Magnetic moments of PrCrRe3Si2 (Pnnm)

The starting structure is that of NdRe4Si2 (Pnnm), with Nd replaced by Pr, and the Re on one of its sites replaced by Cr.

VASP relaxed the atoms and the lattice in PBE, with PBE PAW potentials (Si, Cr_pv, Pr_3, Re), a 520 eV cutoff, Gaussian smearing of 0.1 eV and 4×2×7 k-points along the computed cell's own vectors. The spins are collinear and spin–orbit coupling is left out, so no moment has an orbital part. An atom's moment is the part within a sphere round it, so the atoms' moments needn't add up to the cell's. In a test, a search of spin orders like the one below ended with antiparallel spins for three in four known antiferromagnets, and with parallel ones for seven in eight ferromagnets.

Computing times, on virtual CPUs of a shared Intel Xeon server
Method | k-points | Work | Runs | Total CPU time
PBE (VASP) | 4×2×7 | 1 cell of 28 atoms, relaxed | 4 | 12 h
A total includes any relaxation, mostly from another method's geometry, and further runs for band edges, spin states, other properties or references, whose cells and meshes can differ.

The 4f electrons of Pr are frozen in the core, as in Pr³⁺, so no computed moment includes theirs. By Hund's rules the free ion has 3.2 μB, from spin and orbit together, and a crystal's field can lower that. The PBE formation energy is against the pure elements, each relaxed by the same method, and has no fitted corrections. In a test on known compounds, such values lay typically 0.05 eV per atom from measured enthalpies, and over 0.18 in one case of ten. It doesn't show whether the crystal is stable against other compounds.

The crystal is orthorhombic, Pnnm (No. 58), with a = 7.131 Å, b = 15.694 Å, c = 4.162 Å. These and the sites are of the conventional cell, and the computed one has 28 atoms.

Element | Site | Position | Spin moment in PBE, without the 4f electrons of Pr (μB)
Si | 4g | 0.1708, 0.5281, 0 | 0.00
Si | 4g | 0.3146, 0.2727, 0 | 0.00
Cr | 4g | 0.0040, 0.2047, 0 | 0.00
Pr | 4g | 0.5890, 0.1184, 0 | 0.00
Re | 4g | 0.1345, 0.0550, 0 | 0.00
Re | 4g | 0.2737, 0.6844, 0 | 0.00
Re | 4g | 0.4351, 0.4205, 0 | 0.00

Net spin moment of the 28-atom cell, without the 4f electrons of Pr: PBE gives 0.01 μB
Formation energy: PBE gives −0.352 eV/atom
Volume: PBE gives 16.63 Å³ per atom

In PBE the state given has no atom with a moment of 0.1 μB or more, and no gap or one of under 0.1 eV. Its spins started with sizes of 3 μB on Cr. The crystal was first relaxed from a start with parallel spins, and two other patterns of signs were then tried at that geometry. The first state is the one given. The nearest other had no atom with a moment of 0.1 μB or more, with a net moment of 0.00 μB for this cell, and lay within 1 meV per atom of Cr of it, above or below. So small a difference leaves the true order open. The relaxation kept the symmetry of the atoms and their starting spins. Any distortions of under 0.02 Å were then averaged out.